Relaxed structures: CdHgCa2S4

The amount of P in CdHgCa2S4 was varied, by putting it in place of one S atom (next to 1 Ca and 3 Cd) in cells of 32 and 8 atoms. In each cell the atoms and the lattice relaxed.

CdHgCa2S4 (P3m1), relaxed in PBEsol (GPAW):
{"group": "P3m1", "cell": {"a": 4.283, "c": 13.924}, "sites": [["Ca", "1b", "1/3", "2/3", 0.7521], ["Ca", "1c", "2/3", "1/3", 0.2499], ["Cd", "1a", 0, 0, 0.0008], ["Hg", "1a", 0, 0, 0.5], ["S", "1a", 0, 0, 0.3167], ["S", "1a", 0, 0, 0.8199], ["S", "1b", "1/3", "2/3", 0.5562], ["S", "1c", "2/3", "1/3", 0.0545]]}

P substituting for S (next to 1 Ca and 3 Cd) in CdHgCa2S4 (P3m1), 6.25% P, spin-polarized, relaxed in PBE (our DFT code):
{"group": "P3m1", "cell": {"a": 8.754, "c": 13.961}, "sites": [["Ca", "1a", 0, 0, 0.2501], ["Ca", "1b", "1/3", "2/3", 0.7523], ["Ca", "3d", 0.3333, 0.1666, 0.755], ["Ca", "3d", 0.5001, 0.0002, 0.2519], ["Cd", "1c", "2/3", "1/3", 0.0021], ["Cd", "3d", 0.1678, 0.3357, 0.0038], ["Hg", "1c", "2/3", "1/3", 0.5004], ["Hg", "3d", 0.1659, 0.3319, 0.5003], ["P", "1a", 0, 0, 0.0403], ["S", "1b", "1/3", "2/3", 0.5545], ["S", "1c", "2/3", "1/3", 0.315], ["S", "1c", "2/3", "1/3", 0.8182], ["S", "3d", 0.1655, 0.3309, 0.3139], ["S", "3d", 0.1674, 0.3348, 0.8176], ["S", "3d", 0.3333, 0.1666, 0.557], ["S", "3d", 0.5, 0.0001, 0.0561]]}

P substituting for S (next to 1 Ca and 3 Cd) in CdHgCa2S4 (P3m1), 25% P, spin-polarized, relaxed in PBE (our DFT code):
8
Lattice="2.1458 -3.7165 0 -4.2915 0 0 0 0 -14.637" pbc="T T T"
Cd 0 0 -14.488
S 0 0 -11.917
Ca -2.146 -1.239 -10.929
S -2.146 -1.239 -8.177
Hg 0 0 -7.321
S 0 0 -4.742
Ca 0 -2.478 -3.767
P 0 -2.478 -0.866

P substituting for S (next to 1 Ca and 3 Cd) in CdHgCa2S4 (P3m1), 25% P, spin-polarized, relaxed in PBEsol (GPAW):
8
Lattice="2.1066 -3.6487 0 -4.2131 0 0 0 0 -14.5183" pbc="T T T"
Cd 0 0 -14.374
S 0 0 -11.853
Ca -2.107 -1.216 -10.829
S -2.107 -1.216 -8.108
Hg 0 0 -7.261
S 0 0 -4.726
Ca 0 -2.432 -3.71
P 0 -2.432 -0.841
